Relaxed structures: CdSnO2

In CdSnO2, every Cd atom was replaced by Mg, Cu or Zn. Each began in the structure of CdSnO2, and the atoms and the lattice relaxed within its symmetry.

CdSnO2 (P4/nmm), unstable to distortion according to a learned potential, relaxed in LDA (CP2K):
{"group": "P4/nmm", "origin": 2, "cell": {"a": 3.967, "c": 7.882}, "sites": [["Cd", "2c", 0.25, 0.25, 0.4095], ["O", "4f", 0.25, 0.75, 0.2909], ["Sn", "2c", 0.25, 0.25, 0.8452]]}

MgSnO2 (P4/nmm), unstable to distortion according to a learned potential, relaxed in LDA (CP2K):
{"group": "P4/nmm", "origin": 2, "cell": {"a": 3.851, "c": 7.667}, "sites": [["Mg", "2c", 0.25, 0.25, 0.3619], ["O", "4f", 0.25, 0.75, 0.3004], ["Sn", "2c", 0.25, 0.25, 0.8455]]}

CuSnO2 (P4/nmm), unstable to distortion according to a learned potential, relaxed in LDA (CP2K):
{"group": "P4/nmm", "origin": 2, "cell": {"a": 3.761, "c": 7.822}, "sites": [["Cu", "2c", 0.25, 0.25, 0.3535], ["O", "4f", 0.25, 0.75, 0.3018], ["Sn", "2c", 0.25, 0.25, 0.8453]]}

ZnSnO2 (P4/nmm), unstable to distortion according to a learned potential, relaxed in LDA (CP2K):
{"group": "P4/nmm", "origin": 2, "cell": {"a": 3.816, "c": 7.804}, "sites": [["O", "4f", 0.25, 0.75, 0.3017], ["Sn", "2c", 0.25, 0.25, 0.8434], ["Zn", "2c", 0.25, 0.25, 0.3728]]}

CuSnO2 (P4/nmm), held on the lattice of CdSnO2, relaxed in rev-vdW-DF2 (VASP):
{"group": "P4/nmm", "origin": 2, "cell": {"a": 4.053, "c": 8.01}, "sites": [["Cu", "2c", 0.25, 0.25, 0.327], ["O", "4f", 0.25, 0.75, 0.2901], ["Sn", "2c", 0.25, 0.25, 0.8392]]}

CuSnO2 (P4/nmm), held on the lattice of CdSnO2, relaxed in LDA (CP2K):
{"group": "P4/nmm", "origin": 2, "cell": {"a": 3.967, "c": 7.882}, "sites": [["Cu", "2c", 0.25, 0.25, 0.3292], ["O", "4f", 0.25, 0.75, 0.291], ["Sn", "2c", 0.25, 0.25, 0.8414]]}
